Relaxed structures: Hg2Zn2STe3

In Hg2Zn2STe3, a fraction x of the S atoms was replaced by Se. Every composition used one cell of 16 atoms with 2 of these sites, and the atoms and the lattice relaxed.

Hg2Zn2STe3 (P1), relaxed in PBEsol (VASP):
16
Lattice="8.0328 -2.1634 -0.0041 4.56 2.1639 6.6249 -3.4751 -4.3348 6.6327" pbc="T T T"
Te 6.272 -2.163 1.861
S 1.685 -2.167 2.266
Hg 1.901 -0.001 3.7
Zn 5.645 -2.165 4.407
Te 4.342 -4.33 5.117
Te 4.343 0.001 5.115
Te -0.095 -4.336 5.637
Te 7.939 -2.168 5.631
Hg 0.274 -2.17 7.33
Hg 8.308 -0.002 7.324
Zn 4.179 -4.332 7.791
Zn 4.18 -0.001 7.789
Te 2.798 -2.167 8.491
S 6.244 -4.334 8.893
Hg 6.46 -2.169 10.327
Zn 2.171 -2.169 11.038

Hg2Zn2STe3 (P1), relaxed in N12 (VASP):
16
Lattice="8.0701 -2.1773 -0.0084 4.5773 2.1766 6.6505 -3.4937 -4.3587 6.6616" pbc="T T T"
Te 6.29 -2.178 1.855
S 1.679 -2.177 2.278
Hg 1.927 0.003 3.735
Zn 5.675 -2.18 4.409
Te 4.382 -4.358 5.14
Te 4.382 -0.001 5.139
Te 7.971 -2.181 5.643
Te -0.1 -4.36 5.653
Hg 0.252 -2.182 7.348
Hg 8.323 -0.003 7.339
Zn 4.192 -4.358 7.834
Zn 4.193 -0.002 7.833
Te 2.797 -2.18 8.515
S 6.256 -4.357 8.93
Hg 6.504 -2.177 10.387
Zn 2.182 -2.182 11.069

Hg4Zn4SeSTe6 (P1), relaxed in N12 (VASP):
16
Lattice="8.1193 -2.1856 -0.0059 4.6077 2.1861 6.6933 -3.5135 -4.3775 6.7021" pbc="T T T"
Te 6.338 -2.177 1.883
Se 1.701 -2.198 2.284
Hg 1.931 0.047 3.771
Zn 5.707 -2.188 4.451
Te 4.428 -4.383 5.198
Te 4.402 0.006 5.159
Te -0.094 -4.373 5.683
Te 8.019 -2.187 5.681
Hg 8.448 0.007 7.343
Hg 0.243 -2.191 7.388
Zn 4.132 -0.011 7.83
Zn 4.227 -4.369 7.896
Te 2.787 -2.2 8.572
S 6.296 -4.368 8.988
Hg 6.571 -2.237 10.495
Zn 2.209 -2.193 11.148

Hg2Zn2SeTe3 (P1), relaxed in PBEsol (VASP):
16
Lattice="8.1282 -2.1828 -0.0009 4.6169 2.1835 6.6982 -3.514 -4.3747 6.7031" pbc="T T T"
Te 6.317 -2.182 1.883
Se 1.706 -2.188 2.292
Hg 1.962 -0.003 3.821
Zn 5.728 -2.184 4.461
Te 4.426 -4.369 5.184
Te 4.427 0.002 5.182
Te -0.093 -4.375 5.691
Te 8.036 -2.188 5.688
Hg 0.314 -2.19 7.356
Hg 8.443 -0.002 7.353
Zn 4.144 -4.372 7.843
Zn 4.146 -0.001 7.841
Te 2.805 -2.186 8.584
Se 6.322 -4.375 8.993
Hg 6.578 -2.19 10.521
Zn 2.216 -2.188 11.162
